Relaxed structures: KZn4P3

In KZn4P3, one P atom in 12 (6-fold site) was replaced by S, As or Se. All runs used one cell of 32 atoms, in which the atoms and the lattice relaxed.

KZn4P3 (R-3m), relaxed in r2SCAN+D3(BJ)-ATM:
{"group": "R-3m", "cell": {"a": 4.0, "c": 33.919}, "sites": [["K", "3a", 0, 0, 0], ["P", "3b", 0, 0, 0.5], ["P", "6c", 0, 0, 0.2654], ["Zn", "6c", 0, 0, 0.1964], ["Zn", "6c", 0, 0, 0.4136]]}

KZn4P3 (R-3m), relaxed in CAM-B3LYP:
{"group": "R-3m", "cell": {"a": 4.04, "c": 34.772}, "sites": [["K", "3a", 0, 0, 0], ["P", "3b", 0, 0, 0.5], ["P", "6c", 0, 0, 0.2648], ["Zn", "6c", 0, 0, 0.1964], ["Zn", "6c", 0, 0, 0.4108]]}

S substituting for P (6-fold site) in KZn4P3 (R-3m), 1 in 12, relaxed in r2SCAN:
{"group": "R-3m", "cell": {"a": 8.074, "c": 34.165}, "sites": [["K", "3b", 0, 0, 0.5], ["K", "9d", 0, 0.5, 0.5], ["P", "6c", 0, 0, 0.2343], ["P", "9e", 0, 0.5, 0], ["P", "18h", 0.0005, 0.5002, 0.7645], ["S", "3a", 0, 0, 0], ["Zn", "6c", 0, 0, 0.0886], ["Zn", "6c", 0, 0, 0.3035], ["Zn", "18h", 0.0014, 0.5007, 0.9129], ["Zn", "18h", 0.0152, 0.5076, 0.3041]]}

S substituting for P (6-fold site) in KZn4P3 (R-3m), 1 in 12, relaxed in PBEsol:
{"group": "R-3m", "cell": {"a": 8.035, "c": 33.639}, "sites": [["K", "3a", 0, 0, 0], ["K", "9e", 0, 0.5, 0], ["P", "6c", 0, 0, 0.2662], ["P", "9d", 0, 0.5, 0.5], ["P", "18h", 0.0003, 0.5001, 0.265], ["S", "3b", 0, 0, 0.5], ["Zn", "6c", 0, 0, 0.1962], ["Zn", "6c", 0, 0, 0.4123], ["Zn", "18h", 0.0017, 0.5009, 0.4145], ["Zn", "18h", 0.0142, 0.5071, 0.8042]]}

S substituting for P (6-fold site) in KZn4P3 (R-3m), 1 in 12, relaxed in r2SCAN+D3(BJ)-ATM:
{"group": "R-3m", "cell": {"a": 8.041, "c": 33.859}, "sites": [["K", "3b", 0, 0, 0.5], ["K", "9d", 0, 0.5, 0.5], ["P", "6c", 0, 0, 0.2339], ["P", "9e", 0, 0.5, 0], ["P", "18h", 0.0005, 0.5002, 0.7649], ["S", "3a", 0, 0, 0], ["Zn", "6c", 0, 0, 0.0886], ["Zn", "6c", 0, 0, 0.3034], ["Zn", "18h", 0.0014, 0.5007, 0.9131], ["Zn", "18h", 0.0144, 0.5072, 0.3041]]}

As substituting for P (6-fold site) in KZn4P3 (R-3m), 1 in 12, relaxed in r2SCAN:
{"group": "R-3m", "cell": {"a": 8.052, "c": 34.339}, "sites": [["As", "3b", 0, 0, 0.5], ["K", "3a", 0, 0, 0], ["K", "9e", 0, 0.5, 0], ["P", "6c", 0, 0, 0.2651], ["P", "9d", 0, 0.5, 0.5], ["P", "18h", 0, 0.5, 0.7347], ["Zn", "6c", 0, 0, 0.1967], ["Zn", "6c", 0, 0, 0.4138], ["Zn", "18h", 0.0002, 0.5001, 0.5875], ["Zn", "18h", 0.0077, 0.5039, 0.8032]]}

As substituting for P (6-fold site) in KZn4P3 (R-3m), 1 in 12, relaxed in PBEsol:
{"group": "R-3m", "cell": {"a": 8.007, "c": 33.889}, "sites": [["As", "3b", 0, 0, 0.5], ["K", "3a", 0, 0, 0], ["K", "9e", 0, 0.5, 0], ["P", "6c", 0, 0, 0.2656], ["P", "9d", 0, 0.5, 0.5], ["P", "18h", 0, 0.5, 0.7341], ["Zn", "6c", 0, 0, 0.1967], ["Zn", "6c", 0, 0, 0.4148], ["Zn", "18h", 0.0002, 0.5001, 0.5861], ["Zn", "18h", 0.008, 0.504, 0.8031]]}

As substituting for P (6-fold site) in KZn4P3 (R-3m), 1 in 12, relaxed in r2SCAN+D3(BJ)-ATM:
{"group": "R-3m", "cell": {"a": 8.02, "c": 34.043}, "sites": [["As", "3b", 0, 0, 0.5], ["K", "3a", 0, 0, 0], ["K", "9e", 0, 0.5, 0], ["P", "6c", 0, 0, 0.2655], ["P", "9d", 0, 0.5, 0.5], ["P", "18h", 0, 0.5, 0.7343], ["Zn", "6c", 0, 0, 0.1967], ["Zn", "6c", 0, 0, 0.4139], ["Zn", "18h", 0.0002, 0.5001, 0.5873], ["Zn", "18h", 0.0077, 0.5039, 0.8031]]}

As substituting for P (6-fold site) in KZn4P3 (R-3m), 1 in 12, relaxed in CAM-B3LYP:
{"group": "R-3m", "cell": {"a": 8.097, "c": 34.894}, "sites": [["As", "3a", 0, 0, 0], ["K", "3b", 0, 0, 0.5], ["K", "9d", 0, 0.5, 0.5], ["P", "6c", 0, 0, 0.2351], ["P", "9e", 0, 0.5, 0], ["P", "18h", 0.0002, 0.5001, 0.2349], ["Zn", "6c", 0, 0, 0.0887], ["Zn", "6c", 0, 0, 0.3032], ["Zn", "18h", 0.0002, 0.5001, 0.09], ["Zn", "18h", 0.0069, 0.5034, 0.3032]]}

Se substituting for P (6-fold site) in KZn4P3 (R-3m), 1 in 12, relaxed in r2SCAN:
{"group": "R-3m", "cell": {"a": 8.094, "c": 34.302}, "sites": [["K", "3b", 0, 0, 0.5], ["K", "9d", 0, 0.5, 0.5], ["P", "6c", 0, 0, 0.2344], ["P", "9e", 0, 0.5, 0], ["P", "18h", 0.0002, 0.5001, 0.7649], ["Se", "3a", 0, 0, 0], ["Zn", "6c", 0, 0, 0.0884], ["Zn", "6c", 0, 0, 0.3033], ["Zn", "18h", 0.0013, 0.5006, 0.912], ["Zn", "18h", 0.0244, 0.5122, 0.3035]]}

Se substituting for P (6-fold site) in KZn4P3 (R-3m), 1 in 12, relaxed in PBEsol:
{"group": "R-3m", "cell": {"a": 8.062, "c": 33.764}, "sites": [["K", "3b", 0, 0, 0.5], ["K", "9d", 0, 0.5, 0.5], ["P", "6c", 0, 0, 0.2339], ["P", "9e", 0, 0.5, 0], ["P", "18h", 0.0001, 0.5, 0.7654], ["Se", "3a", 0, 0, 0], ["Zn", "6c", 0, 0, 0.0875], ["Zn", "6c", 0, 0, 0.3036], ["Zn", "18h", 0.0016, 0.5008, 0.9136], ["Zn", "18h", 0.0237, 0.5119, 0.3036]]}

Se substituting for P (6-fold site) in KZn4P3 (R-3m), 1 in 12, relaxed in r2SCAN+D3(BJ)-ATM:
{"group": "R-3m", "cell": {"a": 8.059, "c": 34.027}, "sites": [["K", "3b", 0, 0, 0.5], ["K", "9d", 0, 0.5, 0.5], ["P", "6c", 0, 0, 0.234], ["P", "9e", 0, 0.5, 0], ["P", "18h", 0.0002, 0.5001, 0.7653], ["Se", "3a", 0, 0, 0], ["Zn", "6c", 0, 0, 0.0884], ["Zn", "6c", 0, 0, 0.3032], ["Zn", "18h", 0.0012, 0.5006, 0.9121], ["Zn", "18h", 0.0239, 0.512, 0.3033]]}
